Relaxed structures: MgV2O4

In MgV2O4, one V atom in 12 (site 6 of 6) was replaced by Ti, Mn or Sn. All runs used one cell of 42 atoms, in which the atoms and the lattice relaxed.

MgV2O4 (P3m1), spin-polarized, relaxed in r2SCAN (our DFT code):
{"group": "P3m1", "cell": {"a": 5.927, "c": 14.584}, "sites": [["Mg", "1a", 0, 0, 0.7073], ["Mg", "1a", 0, 0, 0.9523], ["Mg", "1b", "1/3", "2/3", 0.3717], ["Mg", "1b", "1/3", "2/3", 0.6222], ["Mg", "1b", "1/3", "2/3", 0.9986], ["Mg", "1c", "2/3", "1/3", 0.2911], ["O", "1a", 0, 0, 0.0896], ["O", "1a", 0, 0, 0.5732], ["O", "1b", "1/3", "2/3", 0.2365], ["O", "1b", "1/3", "2/3", 0.756], ["O", "1c", "2/3", "1/3", 0.4252], ["O", "1c", "2/3", "1/3", 0.91], ["O", "3d", 0.0136, 0.5068, 0.0877], ["O", "3d", 0.1567, 0.3133, 0.4232], ["O", "3d", 0.18, 0.3599, 0.909], ["O", "3d", 0.3025, 0.1512, 0.2511], ["O", "3d", 0.3573, 0.1786, 0.7544], ["O", "3d", 0.5145, 0.0289, 0.5803], ["V", "1a", 0, 0, 0.3396], ["V", "1c", "2/3", "1/3", 0.0413], ["V", "1c", "2/3", "1/3", 0.6692], ["V", "3d", 0.0047, 0.5023, 0.8314], ["V", "3d", 0.1619, 0.3237, 0.1666], ["V", "3d", 0.3358, 0.1679, 0.4997]]}

MgV2O4 (P3m1), spin-polarized, relaxed in PBEsol (our DFT code):
{"group": "P3m1", "cell": {"a": 5.882, "c": 14.539}, "sites": [["Mg", "1a", 0, 0, 0.7055], ["Mg", "1a", 0, 0, 0.952], ["Mg", "1b", "1/3", "2/3", 0.3705], ["Mg", "1b", "1/3", "2/3", 0.6216], ["Mg", "1b", "1/3", "2/3", 0.999], ["Mg", "1c", "2/3", "1/3", 0.2897], ["O", "1a", 0, 0, 0.0887], ["O", "1a", 0, 0, 0.5713], ["O", "1b", "1/3", "2/3", 0.2362], ["O", "1b", "1/3", "2/3", 0.7559], ["O", "1c", "2/3", "1/3", 0.4241], ["O", "1c", "2/3", "1/3", 0.9098], ["O", "3d", 0.0109, 0.5054, 0.0897], ["O", "3d", 0.1573, 0.3147, 0.4231], ["O", "3d", 0.1802, 0.3604, 0.909], ["O", "3d", 0.3002, 0.1501, 0.2519], ["O", "3d", 0.3556, 0.1778, 0.7535], ["O", "3d", 0.5155, 0.0311, 0.5814], ["V", "1a", 0, 0, 0.3415], ["V", "1c", "2/3", "1/3", 0.0412], ["V", "1c", "2/3", "1/3", 0.6705], ["V", "3d", 0.0046, 0.5023, 0.831], ["V", "3d", 0.1613, 0.3227, 0.1669], ["V", "3d", 0.3382, 0.1691, 0.4992]]}

MgV2O4 (P3m1), spin-polarized, relaxed in r2SCAN+rVV10 (our DFT code):
{"group": "P3m1", "cell": {"a": 5.912, "c": 14.548}, "sites": [["Mg", "1a", 0, 0, 0.7071], ["Mg", "1a", 0, 0, 0.9523], ["Mg", "1b", "1/3", "2/3", 0.3715], ["Mg", "1b", "1/3", "2/3", 0.622], ["Mg", "1b", "1/3", "2/3", 0.9988], ["Mg", "1c", "2/3", "1/3", 0.2909], ["O", "1a", 0, 0, 0.0893], ["O", "1a", 0, 0, 0.5731], ["O", "1b", "1/3", "2/3", 0.2365], ["O", "1b", "1/3", "2/3", 0.7558], ["O", "1c", "2/3", "1/3", 0.4249], ["O", "1c", "2/3", "1/3", 0.9097], ["O", "3d", 0.0135, 0.5068, 0.0877], ["O", "3d", 0.157, 0.314, 0.4232], ["O", "3d", 0.18, 0.3599, 0.9092], ["O", "3d", 0.3026, 0.1513, 0.2513], ["O", "3d", 0.3564, 0.1782, 0.7545], ["O", "3d", 0.5145, 0.029, 0.5806], ["V", "1a", 0, 0, 0.3397], ["V", "1c", "2/3", "1/3", 0.041], ["V", "1c", "2/3", "1/3", 0.6697], ["V", "3d", 0.0049, 0.5025, 0.8313], ["V", "3d", 0.1618, 0.3237, 0.1665], ["V", "3d", 0.3362, 0.1681, 0.4996]]}

Ti substituting for V (site 6 of 6) in MgV2O4 (P3m1), 1 in 12, spin-polarized, relaxed in r2SCAN (our DFT code):
42
Lattice="5.9423 0 0 -2.9712 5.1462 0 0 0 14.5758" pbc="T T T"
Ti 2.971 1.715 0.608
O -1.46 2.588 1.231
O 1.46 2.588 1.231
O 0 5.117 1.231
O 0 0 1.307
V 0 1.668 2.446
V -1.527 4.312 2.446
V 1.527 4.312 2.446
O 0 3.431 3.452
O 1.355 0.783 3.655
O 4.587 0.783 3.655
O 2.971 3.581 3.655
Mg 2.971 1.715 4.265
V 0 0 4.956
Mg 0 3.431 5.429
O 0 1.611 6.173
O 2.971 1.715 6.212
O -1.576 4.341 6.173
O 1.576 4.341 6.173
V 1.494 0.863 7.292
V 4.448 0.863 7.292
V 2.971 3.421 7.292
O 0 0 8.363
O 2.971 0.148 8.457
O 1.614 2.499 8.457
O 4.329 2.499 8.457
Mg 0 3.431 9.064
V 2.971 1.715 9.755
Mg 0 0 10.318
O 1.59 0.918 11.005
O 4.352 0.918 11.005
O 2.971 3.31 11.005
O 0 3.431 11.018
V -1.463 2.586 12.104
V 1.463 2.586 12.104
V 0 5.12 12.104
O 0 1.853 13.246
O -1.366 4.22 13.246
O 1.366 4.22 13.246
O 2.971 1.715 13.327
Mg 0 0 13.875
Mg 0 3.431 14.521

Ti substituting for V (site 6 of 6) in MgV2O4 (P3m1), 1 in 12, spin-polarized, relaxed in PBEsol (our DFT code):
42
Lattice="5.8929 0 0 -2.9465 5.1034 0 0 0 14.5444" pbc="T T T"
Ti 2.946 1.701 0.613
O 0 0 1.299
O -1.437 2.573 1.264
O 1.437 2.573 1.264
O 0 5.061 1.264
V 0 1.647 2.448
V -1.52 4.28 2.448
V 1.52 4.28 2.448
O 0 3.402 3.438
O 1.332 0.769 3.664
O 4.561 0.769 3.664
O 2.946 3.565 3.664
Mg 2.946 1.701 4.239
V 0 0 4.978
Mg 0 3.402 5.396
O 0 1.607 6.157
O 2.946 1.701 6.184
O -1.555 4.3 6.157
O 1.555 4.3 6.157
V 1.491 0.861 7.268
V 4.402 0.861 7.268
V 2.946 3.382 7.268
O 0 0 8.317
O 2.946 0.158 8.456
O 1.61 2.473 8.456
O 4.283 2.473 8.456
Mg 0 3.402 9.037
V 2.946 1.701 9.748
Mg 0 0 10.267
O 1.572 0.908 10.956
O 4.321 0.908 10.956
O 2.946 3.288 10.956
O 0 3.402 10.989
V -1.452 2.564 12.074
V 1.452 2.564 12.074
V 0 5.079 12.074
O 0 1.838 13.215
O -1.355 4.184 13.215
O 1.355 4.184 13.215
O 2.946 1.701 13.261
Mg 0 0 13.844
Mg 0 3.402 14.505

Ti substituting for V (site 6 of 6) in MgV2O4 (P3m1), 1 in 12, spin-polarized, relaxed in r2SCAN+rVV10 (our DFT code):
42
Lattice="5.9282 0 0 -2.9641 5.1339 0 0 0 14.5386" pbc="T T T"
Ti 2.964 1.711 0.607
O -1.455 2.583 1.229
O 1.455 2.583 1.229
O 0 5.103 1.229
O 0 0 1.299
V 0 1.663 2.439
V -1.524 4.303 2.439
V 1.524 4.303 2.439
O 0 3.423 3.441
O 1.352 0.781 3.648
O 4.576 0.781 3.648
O 2.964 3.572 3.648
Mg 2.964 1.711 4.25
V 0 0 4.949
Mg 0 3.423 5.411
O 0 1.612 6.159
O 2.964 1.711 6.19
O -1.568 4.328 6.159
O 1.568 4.328 6.159
V 1.492 0.862 7.27
V 4.436 0.862 7.27
V 2.964 3.411 7.27
O 0 0 8.339
O 2.964 0.148 8.438
O 1.611 2.493 8.438
O 4.318 2.493 8.438
Mg 0 3.423 9.037
V 2.964 1.711 9.735
Mg 0 0 10.287
O 1.583 0.914 10.978
O 4.345 0.914 10.978
O 2.964 3.306 10.978
O 0 3.423 10.985
V -1.459 2.58 12.073
V 1.459 2.58 12.073
V 0 5.107 12.073
O 0 1.849 13.215
O -1.363 4.21 13.215
O 1.363 4.21 13.215
O 2.964 1.711 13.288
Mg 0 0 13.838
Mg 0 3.423 14.487

Ti substituting for V (site 6 of 6) in MgV2O4 (P3m1), 1 in 12, spin-polarized, relaxed in MS0 (VASP):
42
Lattice="5.976 0 0 -2.988 5.1754 0 0 0 14.6196" pbc="T T T"
Ti 2.988 1.725 0.61
O -1.464 2.605 1.224
O 1.464 2.605 1.224
O 0 5.141 1.224
O 0 0 1.336
V 0 1.695 2.449
V -1.52 4.328 2.449
V 1.52 4.328 2.449
O 0 3.45 3.478
O 1.373 0.793 3.632
O 4.603 0.793 3.632
O 2.988 3.59 3.632
Mg 2.988 1.725 4.302
V 0 0 4.915
Mg 0 3.45 5.488
O 0 1.598 6.167
O -1.604 4.376 6.167
O 1.604 4.376 6.167
O 2.988 1.725 6.251
V 1.495 0.863 7.329
V 4.481 0.863 7.329
V 2.988 3.45 7.329
O 0 0 8.405
O 2.988 0.136 8.475
O 1.612 2.519 8.475
O 4.364 2.519 8.475
Mg 0 3.45 9.1
V 2.988 1.725 9.766
Mg 0 0 10.371
O 1.604 0.926 11.048
O 4.372 0.926 11.048
O 2.988 3.324 11.048
O 0 3.45 11.063
V -1.472 2.601 12.147
V 1.472 2.601 12.147
V 0 5.15 12.147
O 0 1.858 13.297
O -1.379 4.246 13.297
O 1.379 4.246 13.297
O 2.988 1.725 13.381
Mg 0 0 13.921
Mg 0 3.45 14.545

Mn substituting for V (site 6 of 6) in MgV2O4 (P3m1), 1 in 12, spin-polarized, relaxed in r2SCAN (our DFT code):
42
Lattice="5.9314 0 0 -2.9657 5.1368 0 0 0 14.6106" pbc="T T T"
Mg 0 3.425 0.002
Mn 2.966 1.712 0.604
O 0 0 1.364
O -1.363 2.637 1.352
O 1.363 2.637 1.352
O 0 4.999 1.352
V 0 1.7 2.449
V -1.493 4.287 2.449
V 1.493 4.287 2.449
O 0 3.425 3.515
O 1.354 0.782 3.655
O 4.577 0.782 3.655
O 2.966 3.573 3.655
Mg 2.966 1.712 4.261
V 0 0 4.894
Mg 0 3.425 5.478
O 0 1.582 6.154
O 2.966 1.712 6.23
O -1.596 4.346 6.154
O 1.596 4.346 6.154
V 1.481 0.855 7.308
V 4.45 0.855 7.308
V 2.966 3.427 7.308
O 0 0 8.388
O 2.966 0.129 8.446
O 1.595 2.504 8.446
O 4.337 2.504 8.446
Mg 0 3.425 9.107
V 2.966 1.712 9.716
Mg 0 0 10.357
O 1.609 0.929 10.972
O 4.323 0.929 10.972
O 2.966 3.279 10.972
O 0 3.425 11.054
V -1.467 2.578 12.154
V 1.467 2.578 12.154
V 0 5.118 12.154
O 2.966 1.712 13.193
O 0 1.84 13.28
O -1.372 4.217 13.28
O 1.372 4.217 13.28
Mg 0 0 13.961

Mn substituting for V (site 6 of 6) in MgV2O4 (P3m1), 1 in 12, spin-polarized, relaxed in PBEsol (our DFT code):
42
Lattice="5.8826 0 0 -2.9413 5.0945 0 0 0 14.5738" pbc="T T T"
Mg 0 3.396 0.024
Mn 2.941 1.698 0.568
O 0 0 1.302
O -1.375 2.603 1.378
O 1.375 2.603 1.378
O 0 4.984 1.378
V 0 1.64 2.438
V -1.521 4.274 2.438
V 1.521 4.274 2.438
O 0 3.396 3.455
O 1.324 0.765 3.677
O 4.558 0.765 3.677
O 2.941 3.565 3.677
Mg 2.941 1.698 4.208
V 0 0 4.968
Mg 0 3.396 5.403
O 0 1.601 6.164
O 2.941 1.698 6.177
O -1.555 4.294 6.164
O 1.555 4.294 6.164
V 1.491 0.861 7.272
V 4.391 0.861 7.272
V 2.941 3.372 7.272
O 0 0 8.325
O 2.941 0.159 8.463
O 1.608 2.468 8.463
O 4.274 2.468 8.463
Mg 0 3.396 9.034
V 2.941 1.698 9.767
Mg 0 0 10.281
O 1.573 0.908 10.975
O 4.31 0.908 10.975
O 2.941 3.279 10.975
O 0 3.396 10.982
V -1.431 2.57 12.102
V 1.431 2.57 12.102
V 0 5.048 12.102
O 2.941 1.698 13.136
O 0 1.839 13.251
O -1.349 4.175 13.251
O 1.349 4.175 13.251
Mg 0 0 13.887

Mn substituting for V (site 6 of 6) in MgV2O4 (P3m1), 1 in 12, spin-polarized, relaxed in r2SCAN+rVV10 (our DFT code):
42
Lattice="5.9158 0 0 -2.9579 5.1232 0 0 0 14.5781" pbc="T T T"
Mg 0 3.415 0.003
Mn 2.958 1.708 0.599
O -1.361 2.63 1.349
O 1.361 2.63 1.349
O 0 4.987 1.349
O 0 0 1.355
V 0 1.693 2.444
V -1.492 4.277 2.444
V 1.492 4.277 2.444
O 0 3.415 3.508
O 1.352 0.781 3.649
O 4.564 0.781 3.649
O 2.958 3.562 3.649
Mg 2.958 1.708 4.251
V 0 0 4.888
Mg 0 3.415 5.462
O 0 1.581 6.141
O -1.588 4.332 6.141
O 1.588 4.332 6.141
O 2.958 1.708 6.214
V 1.477 0.853 7.291
V 4.438 0.853 7.291
V 2.958 3.417 7.291
O 0 0 8.37
O 2.958 0.126 8.428
O 1.588 2.498 8.428
O 4.327 2.498 8.428
Mg 0 3.415 9.086
V 2.958 1.708 9.692
Mg 0 0 10.334
O 1.604 0.926 10.947
O 4.312 0.926 10.947
O 2.958 3.271 10.947
O 0 3.415 11.026
V -1.462 2.572 12.127
V 1.462 2.572 12.127
V 0 5.103 12.127
O 2.958 1.708 13.164
O 0 1.835 13.252
O -1.369 4.206 13.252
O 1.369 4.206 13.252
Mg 0 0 13.932

Mn substituting for V (site 6 of 6) in MgV2O4 (P3m1), 1 in 12, spin-polarized, relaxed in MS0 (VASP):
42
Lattice="5.9341 0 0 -2.967 5.139 0 0 0 14.6623" pbc="T T T"
Mn 2.967 1.713 0.601
O -1.358 2.642 1.339
O 1.358 2.642 1.339
O 0 4.994 1.339
O 0 0 1.399
V 0 1.728 2.474
V -1.471 4.275 2.474
V 1.471 4.275 2.474
O 1.365 0.788 3.646
O 4.569 0.788 3.646
O 0 3.426 3.567
O 2.967 3.562 3.646
Mg 2.967 1.713 4.277
V 0 0 4.893
Mg 0 3.426 5.519
O 0 1.58 6.163
O 2.967 1.713 6.249
O -1.598 4.349 6.163
O 1.598 4.349 6.163
V 1.483 0.856 7.329
V 4.451 0.856 7.329
V 2.967 3.426 7.329
O 0 0 8.409
O 2.967 0.133 8.495
O 1.599 2.503 8.495
O 4.335 2.503 8.495
Mg 0 3.426 9.133
V 2.967 1.713 9.769
Mg 0 0 10.385
O 1.602 0.925 11.015
O 4.332 0.925 11.015
O 2.967 3.289 11.015
O 0 3.426 11.089
V -1.459 2.584 12.186
V 1.459 2.584 12.186
V 0 5.111 12.186
O 2.967 1.713 13.224
O 0 1.839 13.334
O -1.375 4.22 13.334
O 1.375 4.22 13.334
Mg 0 0 14.044
Mg 0 3.426 14.65

Sn substituting for V (site 6 of 6) in MgV2O4 (P3m1), 1 in 12, spin-polarized, relaxed in r2SCAN (our DFT code):
42
Lattice="5.9184 0 0 -2.9592 5.1255 0 0 0 14.9322" pbc="T T T"
Mg 0 3.417 0.003
Sn 2.959 1.709 0.557
O 0 0 1.429
O -1.341 2.643 1.483
O 1.341 2.643 1.483
O 0 4.966 1.483
V 0 1.656 2.597
V -1.525 4.298 2.597
V 1.525 4.298 2.597
O 0 3.417 3.641
O 1.344 0.776 3.838
O 4.574 0.776 3.838
O 2.959 3.573 3.838
Mg 2.959 1.709 4.415
V 0 0 5.111
Mg 0 3.417 5.595
O 0 1.6 6.34
O -1.573 4.325 6.34
O 1.573 4.325 6.34
O 2.959 1.709 6.38
V 1.489 0.86 7.464
V 4.43 0.86 7.464
V 2.959 3.406 7.464
O 0 0 8.528
O 2.959 0.143 8.63
O 1.603 2.491 8.63
O 4.315 2.491 8.63
Mg 0 3.417 9.243
V 2.959 1.709 9.919
Mg 0 0 10.502
O 1.597 0.922 11.125
O 4.321 0.922 11.125
O 2.959 3.281 11.125
O 0 3.417 11.199
V -1.417 2.599 12.328
V 1.417 2.599 12.328
V 0 5.054 12.328
O 2.959 1.709 13.16
O 0 1.845 13.56
O -1.361 4.203 13.56
O 1.361 4.203 13.56
Mg 0 0 14.248

Sn substituting for V (site 6 of 6) in MgV2O4 (P3m1), 1 in 12, spin-polarized, relaxed in PBEsol (our DFT code):
42
Lattice="5.8829 0 0 -2.9414 5.0947 0 0 0 14.897" pbc="T T T"
Mg 0 3.396 0.017
Sn 2.941 1.698 0.546
O 0 0 1.398
O -1.327 2.63 1.525
O 1.327 2.63 1.525
O 0 4.929 1.525
V 0 1.624 2.603
V -1.535 4.283 2.603
V 1.535 4.283 2.603
O 0 3.396 3.621
O 1.327 0.766 3.847
O 4.556 0.766 3.847
O 2.941 3.563 3.847
Mg 2.941 1.698 4.385
V 0 0 5.143
Mg 0 3.396 5.564
O 0 1.604 6.334
O 2.941 1.698 6.345
O -1.553 4.293 6.334
O 1.553 4.293 6.334
V 1.493 0.862 7.438
V 4.39 0.862 7.438
V 2.941 3.37 7.438
O 0 0 8.482
O 2.941 0.162 8.63
O 1.611 2.466 8.63
O 4.272 2.466 8.63
Mg 0 3.396 9.185
V 2.941 1.698 9.944
Mg 0 0 10.441
O 1.566 0.904 11.129
O 4.316 0.904 11.129
O 2.941 3.286 11.129
O 0 3.396 11.133
V -1.407 2.584 12.273
V 1.407 2.584 12.273
V 0 5.021 12.273
O 2.941 1.698 13.077
O 0 1.844 13.496
O -1.345 4.173 13.496
O 1.345 4.173 13.496
Mg 0 0 14.195

Sn substituting for V (site 6 of 6) in MgV2O4 (P3m1), 1 in 12, spin-polarized, relaxed in r2SCAN+rVV10 (our DFT code):
42
Lattice="5.9034 0 0 -2.9517 5.1125 0 0 0 14.8975" pbc="T T T"
Mg 0 3.408 0.005
Sn 2.952 1.704 0.549
O 0 0 1.418
O -1.339 2.635 1.478
O 1.339 2.635 1.478
O 0 4.954 1.478
V 0 1.65 2.589
V -1.522 4.287 2.589
V 1.522 4.287 2.589
O 0 3.408 3.631
O 1.342 0.775 3.828
O 4.561 0.775 3.828
O 2.952 3.563 3.828
Mg 2.952 1.704 4.403
V 0 0 5.099
Mg 0 3.408 5.579
O 0 1.599 6.324
O -1.567 4.313 6.324
O 1.567 4.313 6.324
O 2.952 1.704 6.362
V 1.485 0.858 7.447
V 4.418 0.858 7.447
V 2.952 3.397 7.447
O 0 0 8.511
O 2.952 0.141 8.613
O 1.598 2.486 8.613
O 4.305 2.486 8.613
Mg 0 3.408 9.219
V 2.952 1.704 9.897
Mg 0 0 10.478
O 1.591 0.919 11.103
O 4.312 0.919 11.103
O 2.952 3.275 11.103
O 0 3.408 11.169
V -1.413 2.593 12.3
V 1.413 2.593 12.3
V 0 5.04 12.3
O 2.952 1.704 13.131
O 0 1.84 13.531
O -1.358 4.193 13.531
O 1.358 4.193 13.531
Mg 0 0 14.219
